RbO4Cl (P42/nmc)

This crystal was derived from CsO4Cl (P42/nmc) by replacing Cs by Rb.

Structure relaxed by PBEsol in the program VASP. Also run on that structure: the hybrid PBE0@PBE (GPAW) and r2SCAN+D4 (VASP). Relaxed separately: the machine-learned potential MACE-MPA-0.

Computing times, on virtual CPUs of a shared Intel Xeon server
Method | k-points | One run
PBEsol (VASP) | 5×5×4 | not given
r2SCAN+D4 (VASP) | 5×5×4 | not given
PBE0@PBE (GPAW) | 3×3×2 | 98 s on 4 CPUs
MACE-MPA-0 | n/a | under 1 s on 1 CPU
One run is the wall time to compute the 12-atom cell from scratch, at fixed geometry with those k-points, plus any analysis of its bands, orbitals and charges, which differs between methods.

The crystal is tetragonal (P42/nmc). Its primitive cell in fractional coordinates:
a, b, c = 5.341, 5.341, 7.332 Å; α, β, γ = 90°, 90°, 90°
O 0.223 0 0.1146
O 0.777 0 0.1146
O 0 0.777 0.8854
O 0 0.223 0.8854
O 0.5 0.277 0.6146
O 0.723 0.5 0.3854
O 0.277 0.5 0.3854
O 0.5 0.723 0.6146
Cl 0 0 0
Cl 0.5 0.5 0.5
Rb 0 0 0.5
Rb 0.5 0.5 0

At 0 K, PBEsol finds no imaginary vibration at the zone centre, though MACE-MPA-0 finds it unstable, with imaginary vibration at the zone centre (down to 43i cm⁻¹).

Property | Method and value
Band gap (eV) | PBEsol gives 5.56, PBE0@PBE gives 8.40, r2SCAN+D4 gives 6.29
Formation energy (eV/atom) | PBEsol gives −0.762, MACE-MPA-0 gives −0.827
Volume per atom (Å³) | PBEsol gives 17.43, MACE-MPA-0 gives 18.79
Mean static permittivity | PBEsol gives 5.4
Bulk modulus (GPa) | PBEsol gives 15
Harmonic-mean electron mass (m_e) | PBEsol gives 0.595
Mean electronic permittivity | PBEsol gives 2.20
Shear modulus (GPa) | PBEsol gives 5
Highest TO phonon at Γ (cm⁻¹) | PBEsol gives 1088, MACE-MPA-0 gives 1030

In PBEsol the gap is direct; the valence edge is mainly O p.